Crystal record: Mn2FeOsSi8 (I4/mmm)

This crystal was modelled from MnFeSi4 (P4/mmm) by replacing 50% of the Fe by Os in an ordered pattern.

Method
The geometry is from r2SCAN (our DFT code, 500 eV cutoff) under symmetry constraints. Single-point runs followed with optB86b-vdW+SOC (VASP). Values from the hybrid HSE06 (our DFT code) and PBEsol (our DFT code) follow a separate relaxation.

Computing times, on virtual CPUs of a shared AMD EPYC server
Method | k-points | One run
r2SCAN (our DFT code) | 9×9×9 | 90 s on 1 CPU
PBEsol (our DFT code) | 9×9×9 | 66 s on 1 CPU
optB86b-vdW+SOC (VASP) | 9×9×9 | not given
LAK (VASP) | 9×9×9 | not given
TM (VASP) | 9×9×9 | not given
HSE06 (our DFT code) | 9×9×9 | 2 min on 16 CPUs
RPA@PBEsol (VASP) | n/a | not given
One run is the wall time to compute the 12-atom cell from scratch, at fixed geometry with those k-points, plus any analysis of its bands, orbitals and charges, which differs between methods. The RPA's time for a cell covers about twenty starts of its program, on the primitive cell and several k-meshes, which count as one run.

The properties listed below are for a state with no moment on Fe or Mn. The formation energy's elemental references include antiferromagnetic fcc Mn. HSE06 tends to make a metal's bands too wide and its moments too large, so a GGA is often nearer to measurement. The density of states is a broadened average over interpolated bands, and can be 20% or more from the value at the Fermi level itself.

Properties
Formation energy (eV/atom): r2SCAN gives −0.187, HSE06 gives 0.021, PBEsol gives −0.398
Volume per atom (Å³): r2SCAN gives 13.14, HSE06 gives 12.97, PBEsol gives 13.05
Bulk modulus (GPa): PBEsol gives 191
Density of states within 0.4 eV of E_F (states/eV per atom): r2SCAN gives 0.39, HSE06 gives 0.25, PBEsol gives 0.45, optB86b-vdW+SOC gives 0.45
Shear modulus (GPa): PBEsol gives 123
Debye temperature from elasticity (K): PBEsol gives 626

It has no band gap in r2SCAN, and the states at the Fermi level are mainly Mn d. It has none in HSE06 either.

Stability
At 0 K, r2SCAN finds it unstable, with imaginary vibration at the zone centre (down to 41i cm⁻¹). The RPA's numerical error is about 5 meV per atom in a crystal with a clear gap and 15 in one without, or at times three times that, so it doesn't resolve smaller differences. Its formation energies count from magnetic elements whose own energies can be 0.1 to 0.2 eV per atom off. In RPA@PBEsol (VASP), at the r2SCAN geometry and so with some strain energy, this crystal's formation energy from the elements is −0.216 eV/atom.

Structure
data_Mn2FeOsSi8
_symmetry_space_group_name_H-M 'I4/mmm'
_symmetry_Int_Tables_number 139
_cell_length_a 3.924
_cell_length_b 3.924
_cell_length_c 20.48
_cell_angle_alpha 90
_cell_angle_beta 90
_cell_angle_gamma 90
loop_
_atom_site_label
_atom_site_fract_x
_atom_site_fract_y
_atom_site_fract_z
Si1 0 0.5 0.1855
Si2 0 0.5 0.0711
Mn1 0 0 0.2488
Os1 0 0 0
Fe1 0 0 0.5